Relaxed structures: NiAgAl2

In NiAgAl2, every Ag atom was replaced by Cu or Rh. Each began in the structure of NiAgAl2, and the atoms and the lattice relaxed within its symmetry.

NiAgAl2 (Imm2), relaxed in PBEsol (VASP):
{"group": "Imm2", "cell": {"a": 2.84, "b": 8.116, "c": 4.91}, "sites": [["Ag", "2a", 0, 0, 0.3127], ["Al", "4d", 0, 0.2331, 0.677], ["Ni", "2b", 0, 0.5, 0.3334]]}

NiAgAl2 (Imm2), relaxed in MS-PBEl (VASP):
{"group": "Imm2", "cell": {"a": 2.861, "b": 8.12, "c": 4.941}, "sites": [["Ag", "2a", 0, 0, 0.6872], ["Al", "4d", 0, 0.2333, 0.3233], ["Ni", "2b", 0, 0.5, 0.6662]]}

NiAgAl2 (Imm2), relaxed in LDA (SIESTA):
{"group": "Imm2", "cell": {"a": 2.812, "b": 8.031, "c": 4.839}, "sites": [["Ag", "2a", 0, 0, 0.3111], ["Al", "4d", 0, 0.2325, 0.6781], ["Ni", "2b", 0, 0.5, 0.3327]]}

NiCuAl2 (Imm2), relaxed in r2SCAN (VASP):
{"group": "Imm2", "cell": {"a": 2.737, "b": 7.813, "c": 4.741}, "sites": [["Al", "4d", 0, 0.2436, 0.6679], ["Cu", "2a", 0, 0, 0.326], ["Ni", "2b", 0, 0.5, 0.3383]]}

NiCuAl2 (Imm2), relaxed in MS-PBEl (VASP):
{"group": "Imm2", "cell": {"a": 2.762, "b": 7.788, "c": 4.776}, "sites": [["Al", "4d", 0, 0.2423, 0.3312], ["Cu", "2a", 0, 0, 0.6782], ["Ni", "2b", 0, 0.5, 0.6594]]}

NiCuAl2 (Imm2), relaxed in LDA (SIESTA):
{"group": "Imm2", "cell": {"a": 2.699, "b": 7.72, "c": 4.675}, "sites": [["Al", "4d", 0, 0.2434, 0.668], ["Cu", "2a", 0, 0, 0.3254], ["Ni", "2b", 0, 0.5, 0.3387]]}

NiRhAl2 (Imm2), relaxed in PBEsol (VASP):
{"group": "Imm2", "cell": {"a": 2.856, "b": 7.614, "c": 4.812}, "sites": [["Al", "4d", 0, 0.2453, 0.6702], ["Ni", "2b", 0, 0.5, 0.3331], ["Rh", "2a", 0, 0, 0.3264]]}

NiRhAl2 (Imm2), relaxed in MS-PBEl (VASP):
{"group": "Imm2", "cell": {"a": 2.867, "b": 7.655, "c": 4.821}, "sites": [["Al", "4d", 0, 0.2456, 0.6709], ["Ni", "2b", 0, 0.5, 0.3317], ["Rh", "2a", 0, 0, 0.3264]]}

NiRhAl2 (Imm2), relaxed in LDA (SIESTA):
{"group": "Imm2", "cell": {"a": 2.83, "b": 7.569, "c": 4.749}, "sites": [["Al", "4d", 0, 0.2437, 0.3288], ["Ni", "2b", 0, 0.5, 0.6667], ["Rh", "2a", 0, 0, 0.6756]]}

NiRhAl2 (Imm2), held on the lattice of NiAgAl2, relaxed in r2SCAN (VASP):
{"group": "Imm2", "cell": {"a": 2.84, "b": 8.172, "c": 4.902}, "sites": [["Al", "4d", 0, 0.249, 0.3324], ["Ni", "2b", 0, 0.5, 0.668], ["Rh", "2a", 0, 0, 0.6672]]}

NiRhAl2 (Imm2), held on the lattice of NiAgAl2, relaxed in PBEsol (VASP):
{"group": "Imm2", "cell": {"a": 2.84, "b": 8.116, "c": 4.911}, "sites": [["Al", "4d", 0, 0.2489, 0.6675], ["Ni", "2b", 0, 0.5, 0.3323], ["Rh", "2a", 0, 0, 0.3328]]}

NiRhAl2 (Imm2), held on the lattice of NiAgAl2, relaxed in MS-PBEl (VASP):
{"group": "Imm2", "cell": {"a": 2.861, "b": 8.12, "c": 4.941}, "sites": [["Al", "4d", 0, 0.2491, 0.6673], ["Ni", "2b", 0, 0.5, 0.3326], ["Rh", "2a", 0, 0, 0.3328]]}

NiRhAl2 (Imm2), held on the lattice of NiAgAl2, relaxed in LDA (SIESTA):
{"group": "Imm2", "cell": {"a": 2.812, "b": 8.031, "c": 4.839}, "sites": [["Al", "4d", 0, 0.2465, 0.3317], ["Ni", "2b", 0, 0.5, 0.6669], ["Rh", "2a", 0, 0, 0.6697]]}
